Computed properties of YHfPt2 (P4/mmm)

YHfPt2 was derived from YHfIr2 (P4/mmm) by replacing Ir by Pt.

VASP relaxed the cell in r2SCAN, with PBE PAW potentials (Y_sv, Hf_pv, Pt), a 450 eV cutoff, Gaussian smearing of 0.1 eV. That geometry also served for the hybrid HSE06 (VASP) and RPA@r2SCAN (VASP). A copy was also relaxed with PBEsol (GPAW).

Computing times, on virtual CPUs of a shared Intel Xeon server
Method | k-points | One run
r2SCAN (VASP) | 12×12×5 | not given
r2SCAN (GPAW) | 12×12×5 | 98 s on 4 CPUs
PBEsol (GPAW) | 12×12×5 | 77 s on 2 CPUs
revTPSS (VASP) | 12×12×5 | not given
HSE06 (VASP) | 12×12×6 | not given
RPA@r2SCAN (VASP) | n/a | not given
One run is the wall time to compute the 4-atom cell from scratch, at fixed geometry with those k-points, plus any analysis of its bands, orbitals and charges, which differs between methods. HSE06 (VASP) takes its exact exchange from every second k-point along each axis. The RPA's time for a cell covers about twenty starts of its program, on the primitive cell and several k-meshes, which count as one run.

The RPA's numerical error is about 5 meV per atom in a crystal with a clear gap and 15 in one without, or at times three times that, so it doesn't resolve smaller differences. The Fermi velocity is from interpolated bands, which at times puts it 10 to 20% too low. HSE06 tends to make a metal's bands too wide and its moments too large, so a GGA is often nearer to measurement. The density of states is a broadened average over interpolated bands, and can be 20% or more from the value at the Fermi level itself.

The crystal is tetragonal (P4/mmm). Its primitive cell in extended XYZ format, in Å:
4
Lattice="3.3337 0 0 0 3.3337 0 0 0 7.1256" pbc="T T T"
Y 0 0 0
Hf 0 0 3.563
Pt 1.667 1.667 2.058
Pt 1.667 1.667 5.068

At 0 K, SOGGA in the program VASP finds no imaginary vibration at the zone centre, though the machine-learned potential MACE-MPA-0 finds it unstable, with imaginary vibration in a supercell of 64 atoms (down to 33i cm⁻¹).

Property | Method and value
Formation energy (eV/atom) | r2SCAN gives −1.204, PBEsol gives −1.064, RPA@r2SCAN gives −1.117
Volume per atom (Å³) | r2SCAN gives 19.80, PBEsol gives 19.38
Density of states at E_F (states/eV per atom) | r2SCAN gives 0.66, HSE06 gives 0.50, PBEsol gives 0.77
Mean Fermi velocity (10⁵ m/s) | r2SCAN gives 4.9, HSE06 gives 6.3, PBEsol gives 4.6

It has no band gap in r2SCAN, and the states at the Fermi level are mainly Pt d, Y d and Pt p. It has none in HSE06 either.